Relaxed structures: Rb2MnTe2

One point defect at a time was put into Rb2MnTe2: Mn vacancy; Rb vacancy; H interstitial. The perfect cell has 30 atoms. Its lattice was held, and the atoms relaxed.

Rb2MnTe2 (C2/c), spin-polarized, relaxed in PBEsol (Quantum ESPRESSO):
{"group": "C2/c", "cell": {"a": 10.314, "b": 14.559, "c": 7.006, "beta": 132.79}, "sites": [["Mn", "4e", 0, 0, 0.75], ["Rb", "8f", 0.1772, 0.3566, 0.6772], ["Te", "8f", 0.1901, 0.1044, 0.69]]}

A neutral Mn vacancy in Rb2MnTe2 (C2/c), 30-atom cell, spin-polarized, relaxed in PBEsol (Quantum ESPRESSO):
{"group": "C2", "cell": {"a": 10.314, "b": 14.559, "c": 15.926, "beta": 104.41}, "sites": [["Mn", "2a", 0, 0.7453, 0], ["Mn", "4c", 0.1633, 0.7471, 0.8329], ["Mn", "4c", 0.1701, 0.2532, 0.3312], ["Rb", "4c", 0.0198, 0.8974, 0.6433], ["Rb", "4c", 0.039, 0.1011, 0.1385], ["Rb", "4c", 0.1194, 0.3889, 0.666], ["Rb", "4c", 0.1392, 0.602, 0.1941], ["Rb", "4c", 0.2, 0.3883, 0.9711], ["Rb", "4c", 0.2331, 0.6225, 0.4743], ["Te", "4c", 0.03, 0.1466, 0.6604], ["Te", "4c", 0.0464, 0.8484, 0.146], ["Te", "4c", 0.1214, 0.6478, 0.6869], ["Te", "4c", 0.128, 0.3504, 0.1829], ["Te", "4c", 0.2063, 0.6414, 0.9779], ["Te", "4c", 0.2216, 0.3672, 0.4619]]}

A neutral Rb vacancy in Rb2MnTe2 (C2/c), 30-atom cell, spin-polarized, relaxed in PBEsol (Quantum ESPRESSO):
29
Lattice="3.7846 7.2794 3.5029 3.7846 -7.2794 3.5029 7.5693 0 -14.0118" pbc="T T T"
Mn 7.605 0.071 -12.317
Rb 10.036 -2.115 -10.526
Te 8.939 1.495 -10.457
Mn 7.544 -0.03 -8.734
Rb 12.75 -2.13 -7.078
Rb 8.926 -5.213 -7
Te 8.981 -1.546 -6.988
Te 6.111 1.478 -6.962
Te 13.607 1.493 -7.013
Rb 9.987 2.082 -7.018
Te 9.954 5.774 -7.043
Mn 7.56 -0.023 -5.233
Rb 6.259 -5.186 -3.51
Rb 10.053 -2.124 -3.519
Te 6.138 -1.528 -3.472
Te 9.036 1.481 -3.519
Rb 8.913 5.151 -3.497
Rb 5.002 2.045 -3.355
Mn 7.623 -0.027 -1.765
Te 5.167 -5.703 -0.039
Te 1.385 -1.514 -0.017
Te 9.012 -1.541 0.002
Te 6.3 1.536 -0.029
Rb 6.174 5.181 0.032
Rb 5.097 -2.022 0.063
Mn 7.623 0.023 1.741
Rb 4.996 2.074 3.344
Te 6.231 -1.405 3.52
Mn 7.623 0.133 5.296

A neutral H interstitial in Rb2MnTe2 (C2/c), 30-atom cell, spin-polarized, relaxed in PBEsol (Quantum ESPRESSO):
31
Lattice="3.7846 7.2794 3.5029 3.7846 -7.2794 3.5029 7.5693 0 -14.0118" pbc="T T T"
Mn 7.882 -0.064 -12.196
H 9.473 -0.074 -12.193
Rb 10.016 -2.199 -10.409
Te 8.899 1.614 -10.339
Mn 7.578 -0.036 -8.66
Rb 8.954 -5.276 -6.952
Te 10.057 5.724 -6.991
Rb 12.713 -2.049 -6.917
Te 9.037 -1.566 -6.933
Te 13.841 1.43 -6.896
Te 6.116 1.454 -6.913
Rb 10.077 2.032 -6.895
Mn 7.582 -0.063 -5.186
Rb 10.069 -2.151 -3.452
Te 6.141 -1.596 -3.451
Rb 8.943 5.126 -3.471
Rb 6.235 -5.262 -3.449
Te 9.026 1.452 -3.434
Rb 5.121 2.016 -3.448
Mn 7.57 -0.073 -1.7
Te 5.227 -5.845 0.034
Rb 5.084 -2.162 0.031
Te 9.012 -1.596 0.041
Te 6.116 1.444 0.048
Rb 2.452 2.052 0.022
Rb 6.249 5.117 -0.001
Mn 7.563 -0.078 1.786
Te 5.106 5.545 3.448
Te 6.092 -1.581 3.523
Rb 5.085 1.943 3.587
Mn 7.565 -0.089 5.272
